Relaxed structures: Pb2SSe

The amount of P in Pb2SSe was varied, by putting it in place of one S atom in cells of 32 and 16 atoms. In each cell the atoms and the lattice relaxed.

Pb2SSe (P4/nmm), relaxed in PBE (SIESTA):
{"group": "P4/nmm", "origin": 2, "cell": {"a": 4.349, "c": 12.321}, "sites": [["Pb", "2c", 0.25, 0.25, 0.3797], ["Pb", "2c", 0.25, 0.25, 0.8692], ["S", "2c", 0.25, 0.25, 0.6228], ["Se", "2c", 0.25, 0.25, 0.1256]]}

P substituting for S in Pb2SSe (P4/nmm), 12.5% P, relaxed in r2SCAN (VASP):
{"group": "I4mm", "cell": {"a": 8.56, "c": 24.337}, "sites": [["P", "2a", 0, 0, 0.6865], ["Pb", "2a", 0, 0, 0.0667], ["Pb", "2a", 0, 0, 0.3062], ["Pb", "2a", 0, 0, 0.5676], ["Pb", "2a", 0, 0, 0.804], ["Pb", "4b", 0, 0.5, 0.0654], ["Pb", "4b", 0, 0.5, 0.3088], ["Pb", "8c", 0.2448, 0.2448, 0.6847], ["Pb", "8c", 0.25, 0.25, 0.9407], ["S", "2a", 0, 0, 0.1872], ["S", "4b", 0, 0.5, 0.187], ["S", "8c", 0.25, 0.25, 0.5632], ["Se", "2a", 0, 0, 0.4367], ["Se", "2a", 0, 0, 0.9403], ["Se", "4b", 0, 0.5, 0.4383], ["Se", "8c", 0.2499, 0.2499, 0.8128]]}

P substituting for S in Pb2SSe (P4/nmm), 12.5% P, relaxed in PBEsol (Quantum ESPRESSO):
{"group": "I4mm", "cell": {"a": 8.454, "c": 23.992}, "sites": [["P", "2a", 0, 0, 0.6866], ["Pb", "2a", 0, 0, 0.0666], ["Pb", "2a", 0, 0, 0.3067], ["Pb", "2a", 0, 0, 0.5674], ["Pb", "2a", 0, 0, 0.8048], ["Pb", "4b", 0, 0.5, 0.0653], ["Pb", "4b", 0, 0.5, 0.3088], ["Pb", "8c", 0.2452, 0.2452, 0.6848], ["Pb", "8c", 0.25, 0.25, 0.9409], ["S", "2a", 0, 0, 0.1869], ["S", "4b", 0, 0.5, 0.187], ["S", "8c", 0.25, 0.25, 0.063], ["Se", "2a", 0, 0, 0.4368], ["Se", "2a", 0, 0, 0.9393], ["Se", "4b", 0, 0.5, 0.4381], ["Se", "8c", 0.2498, 0.2498, 0.8129]]}

P substituting for S in Pb2SSe (P4/nmm), 12.5% P, relaxed in PBE (SIESTA):
{"group": "I4mm", "cell": {"a": 8.671, "c": 24.592}, "sites": [["P", "2a", 0, 0, 0.6866], ["Pb", "2a", 0, 0, 0.0662], ["Pb", "2a", 0, 0, 0.3068], ["Pb", "2a", 0, 0, 0.5673], ["Pb", "2a", 0, 0, 0.8046], ["Pb", "4b", 0, 0.5, 0.0652], ["Pb", "4b", 0, 0.5, 0.3087], ["Pb", "8c", 0.2455, 0.2455, 0.6846], ["Pb", "8c", 0.25, 0.25, 0.941], ["S", "2a", 0, 0, 0.187], ["S", "4b", 0, 0.5, 0.187], ["S", "8c", 0.25, 0.25, 0.0632], ["Se", "2a", 0, 0, 0.4366], ["Se", "2a", 0, 0, 0.9393], ["Se", "4b", 0, 0.5, 0.438], ["Se", "8c", 0.2498, 0.2498, 0.8131]]}

P substituting for S in Pb2SSe (P4/nmm), 25% P, relaxed in r2SCAN (VASP):
16
Lattice="4.2743 0 4.2743 4.2743 0 -4.2743 -4.2743 12.167 0" pbc="T T T"
Pb 4.274 1.597 -3.206
Se 0 10.635 -3.206
Se 2.137 1.493 -1.069
Se 6.411 1.579 -1.069
Pb 2.137 4.646 -1.069
P 2.137 7.584 -1.069
Pb 2.137 10.514 -1.069
Pb -2.137 10.591 -1.069
Pb 4.274 1.597 1.069
S 0 4.589 1.069
S 4.274 4.589 1.069
Pb 0 7.539 1.069
Pb 4.274 7.539 1.069
Se 0 10.635 1.069
Pb 2.137 4.613 3.206
S 2.137 7.596 3.206

P substituting for S in Pb2SSe (P4/nmm), 25% P, relaxed in PBEsol (Quantum ESPRESSO):
16
Lattice="4.2202 0 4.2202 4.2202 0 -4.2202 -4.2202 11.9958 0" pbc="T T T"
Pb 4.22 1.576 -3.165
Se 0 10.494 -3.165
Se 2.11 1.473 -1.055
Se 6.33 1.541 -1.055
Pb 2.11 4.583 -1.055
P 2.11 7.481 -1.055
Pb -2.11 10.433 -1.055
Pb 2.11 10.372 -1.055
Pb 4.22 1.576 1.055
S 0 4.518 1.055
S 4.22 4.518 1.055
Pb 0 7.433 1.055
Pb 4.22 7.433 1.055
Se 0 10.494 1.055
Pb 2.11 4.551 3.165
S 2.11 7.489 3.165

P substituting for S in Pb2SSe (P4/nmm), 25% P, relaxed in PBE (SIESTA):
16
Lattice="4.3284 0 4.3284 4.3284 0 -4.3284 -4.3284 12.3069 0" pbc="T T T"
Pb 4.328 1.619 -3.246
Se 0 10.764 -3.246
Se 2.164 1.509 -1.082
Se 6.493 1.582 -1.082
Pb 2.164 4.692 -1.082
P 2.164 7.675 -1.082
Pb 2.164 10.646 -1.082
Pb -2.164 10.702 -1.082
Pb 4.328 1.619 1.082
S 0 4.643 1.082
S 4.328 4.643 1.082
Pb 0 7.625 1.082
Pb 4.328 7.625 1.082
Se 0 10.764 1.082
Pb 2.164 4.67 3.246
S 2.164 7.677 3.246
